Crystal record: Cr4OS3Br4 (Pmm2)

The starting structure is that of CrSBr (Pmmn), with 1/4 of the S replaced by O in one ordered arrangement.

Structure relaxed by rev-vdW-DF2 in the program VASP. Also run on that structure: r2SCAN (VASP).

Computing times, on virtual CPUs of a shared server
Method | k-points | One run
rev-vdW-DF2 (VASP) | 7×5×2 | 2.9 min on 12 CPUs
r2SCAN (VASP) | 7×5×2 | 23 min on 12 CPUs
HSE06 (VASP) | 4×3×1 | 10 min on 8 CPUs
One run is the wall time to compute the 12-atom cell from scratch, at fixed geometry with those k-points, plus any analysis of its bands, orbitals and charges, which differs between methods.

A machine-learned potential finds that this structure, once disturbed, distorts and gains at least 34 meV per atom. The formation energy's elemental references include the Br2 molecule and the S8 molecule. The spins were started parallel, and another order may lie lower.

The crystal is orthorhombic (Pmm2). Its primitive cell in extended XYZ format, in Å:
12
Lattice="3.442 0 0 0 4.588 0 0 0 16.0716" pbc="T T T"
O 0 0 0.346
S 1.721 2.294 7.493
S 1.721 2.294 15.418
S 0 0 8.653
Cr 1.721 0 7.023
Cr 0 2.294 0.89
Cr 1.721 0 15.233
Cr 0 2.294 9.122
Br 0 0 5.216
Br 1.721 2.294 2.699
Br 0 0 13.405
Br 1.721 2.294 10.932

Band gap (eV): rev-vdW-DF2 gives 0.00, r2SCAN gives 0.54
Formation energy (eV/atom): rev-vdW-DF2 gives −0.966
Spin moment per atom (μB): rev-vdW-DF2 gives 1.00, r2SCAN gives 1.00
Volume per atom (Å³): rev-vdW-DF2 gives 21.15

It has no band gap in rev-vdW-DF2.